Monoclinic CoIr2Si4 from first principles

This crystal was modelled from CoPt2Ge4 (C2/m) by replacing Pt by Ir, then replacing Ge by Si.

Method
r2SCAN: meta-GGA DFT (VASP), gave the structure
PBEsol: plane-wave DFT (VASP), relaxed for itself
SevenNet-l3i5: machine-learned potential, relaxed for itself

Computing times, on virtual CPUs of a shared AMD EPYC server
Method | k-points | One run
r2SCAN (VASP) | 13×7×13 | not given
r2SCAN (GPAW) | 13×7×13 | 34 min on 8 CPUs
PBEsol (VASP) | 13×7×13 | not given
SevenNet-l3i5 | n/a | under 1 s on 1 CPU
PBEsol+DMFT (w2dynamics) | 12×6×12 | not given
One run is the wall time to compute the 7-atom cell from scratch, at fixed geometry with those k-points, plus any analysis of its bands, orbitals and charges, which differs between methods. DMFT's k-points and times are for primitive cells, which can have fewer atoms, and one run covers its bands and all the iterations of its loop.

r2SCAN tends to overstate a metal's moments. The density of states is a broadened average over interpolated bands, and can be 20% or more from the value at the Fermi level itself. The spins were started parallel, and another order may lie lower.

Structure
{"space_group": "C2/m (No. 12)", "abc_angstrom": [11.996, 2.897, 6.136], "angles": [90, 115.59, 90], "sites": [["Co", "2a", 0, 0, 0], ["Si", "4i", 0.0766, 0, 0.4266], ["Si", "4i", 0.3602, 0, 0.0451], ["Ir", "4i", 0.2582, 0, 0.3055]]}

Properties
Property | r2SCAN | PBEsol | SevenNet-l3i5
Formation energy (eV/atom) | −0.460 | −0.560 | −0.513
Spin moment per atom (μB) | 0.07 | 0.05 | n/a
Volume per atom (Å³) | 13.73 | 13.54 | 13.99
Bulk modulus (GPa) | n/a | n/a | 170
Density of states at E_F (states/eV per atom) | 0.27 | 0.34 | n/a

It has no band gap in r2SCAN, and the states at the Fermi level are mainly Ir d and Co d. RPA@PBEsol in the program VASP has no result, as its orbitals don't keep the cell's spin state. Dynamical mean-field theory (PBEsol+DMFT in w2dynamics; U = 7.3 eV and J = 0.88 eV on Co d) describes the paramagnet at 600 K. Such results depend on U and J. The paramagnet is a Fermi liquid. It has a mass enhancement of 1.3 and no large unscreened d moment.

Stability
At 0 K, SevenNet-l3i5 finds no imaginary vibration in a supercell of 14 atoms.